Crystal record: BaPdInAl2 (I4mm)

BaPdInAl2 was built from BaPdInSn2 (I4mm) by replacing Sn by Al.

How was it computed?
Our DFT code relaxed the cell in r2SCAN, with our DFT code's soft PAW datasets, plane waves to 500 eV, Gaussian smearing of 0.1 eV. A copy was also relaxed with the hybrid HSE06 (our DFT code).

Computing times, on virtual CPUs of a shared AMD EPYC server
Method | k-points | One run
r2SCAN (our DFT code) | 8×8×8 | 68 s on 1 CPU
r2SCAN+SOC (our DFT code) | 8×8×8 | 1.7 min on 1 CPU
HSE06 (our DFT code) | 7×7×7 | 73 s on 4 CPUs
One run is the wall time to compute the 5-atom cell from scratch, at fixed geometry with those k-points, plus any analysis of its bands, orbitals and charges, which differs between methods.

The plasma energy is the unscreened one, from the bands' slopes on the Fermi surface, which was sampled on a fine grid of its own, and not on the k-mesh. It is not the plasmon's energy, which is shifted by transitions between bands. Among metals that have been measured, Drude fits to optical data mostly come within 10% of such values for simple and noble metals. They are up to about 40% lower for transition metals and their compounds, and lower still for strongly correlated ones. The mean over directions is a root mean square. The product ρλ of resistivity and mean free path follows from the Fermi surface alone, which was sampled on a fine grid of its own, and not on the k-mesh. It assumes one mean free path λ for all electrons, and gives neither ρ nor λ by itself. The smaller it is, the less resistivity a thin film's or wire's surfaces add. As a guide to real films it is rough: among metals that have been measured, fits to resistivity against thickness match it for some, and are larger for most, at times tenfold. The mean over directions is a harmonic one. HSE06 tends to make a metal's bands too wide and its moments too large, so a GGA is often nearer to measurement.

Where are the atoms?
data_BaPdInAl2
_symmetry_space_group_name_H-M 'I4mm'
_symmetry_Int_Tables_number 107
_cell_length_a 4.556
_cell_length_b 4.556
_cell_length_c 11.539
_cell_angle_alpha 90
_cell_angle_beta 90
_cell_angle_gamma 90
loop_
_atom_site_label
_atom_site_fract_x
_atom_site_fract_y
_atom_site_fract_z
Pd1 0 0 0.649
In1 0 0 0.4
Al1 0 0.5 0.2491
Ba1 0 0 0.009

What is known of its stability?
At 0 K, PBEsol in the program VASP finds no imaginary vibration at the zone centre, though the machine-learned potential SevenNet-l3i5 finds a vibration that is very soft or unstable.

What does the calculation predict?
Property | Method and value
Formation energy (eV/atom) | r2SCAN gives −0.547, HSE06 gives −0.571
Volume per atom (Å³) | r2SCAN gives 23.96, HSE06 gives 23.98
Drude plasma energy (mean over directions), in eV | r2SCAN gives 4.83
Resistivity times mean free path, ρλ (mean over directions), in 10⁻¹⁶ Ω m² | r2SCAN gives 14.9

It has no band gap in r2SCAN. It has none in HSE06 either.